Relaxed structures: TiSn2SiO8

Hydrostatic pressure was applied to TiSn2SiO8. The atoms and the lattice relaxed at each pressure.

TiSn2SiO8 (P3m1), at 1 GPa, relaxed in PBEsol:
{"group": "P3m1", "cell": {"a": 5.854, "c": 9.736}, "sites": [["O", "1a", 0, 0, 0.7737], ["O", "1c", "2/3", "1/3", 0.2463], ["O", "3d", 0.3037, 0.1519, 0.9921], ["O", "3d", 0.3451, 0.1726, 0.5016], ["Si", "1a", 0, 0, 0.9396], ["Sn", "1a", 0, 0, 0.5786], ["Sn", "1c", "2/3", "1/3", 0.0496], ["Ti", "1c", "2/3", "1/3", 0.431]]}

TiSn2SiO8 (P3m1), at 2 GPa, relaxed in PBEsol:
{"group": "P3m1", "cell": {"a": 5.833, "c": 9.71}, "sites": [["O", "1a", 0, 0, 0.7738], ["O", "1c", "2/3", "1/3", 0.2461], ["O", "3d", 0.3038, 0.1519, 0.9922], ["O", "3d", 0.345, 0.1725, 0.5015], ["Si", "1a", 0, 0, 0.9397], ["Sn", "1a", 0, 0, 0.5788], ["Sn", "1c", "2/3", "1/3", 0.0496], ["Ti", "1c", "2/3", "1/3", 0.4307]]}

TiSn2SiO8 (P3m1), at 3 GPa, relaxed in PBEsol:
{"group": "P3m1", "cell": {"a": 5.813, "c": 9.687}, "sites": [["O", "1a", 0, 0, 0.7739], ["O", "1c", "2/3", "1/3", 0.2459], ["O", "3d", 0.3039, 0.1519, 0.9923], ["O", "3d", 0.3449, 0.1725, 0.5015], ["Si", "1a", 0, 0, 0.9398], ["Sn", "1a", 0, 0, 0.5791], ["Sn", "1c", "2/3", "1/3", 0.0496], ["Ti", "1c", "2/3", "1/3", 0.4305]]}

TiSn2SiO8 (P3m1), at 4 GPa, relaxed in PBEsol:
{"group": "P3m1", "cell": {"a": 5.794, "c": 9.665}, "sites": [["O", "1a", 0, 0, 0.7741], ["O", "1c", "2/3", "1/3", 0.2458], ["O", "3d", 0.304, 0.152, 0.9924], ["O", "3d", 0.3448, 0.1724, 0.5014], ["Si", "1a", 0, 0, 0.9398], ["Sn", "1a", 0, 0, 0.5793], ["Sn", "1c", "2/3", "1/3", 0.0496], ["Ti", "1c", "2/3", "1/3", 0.4302]]}
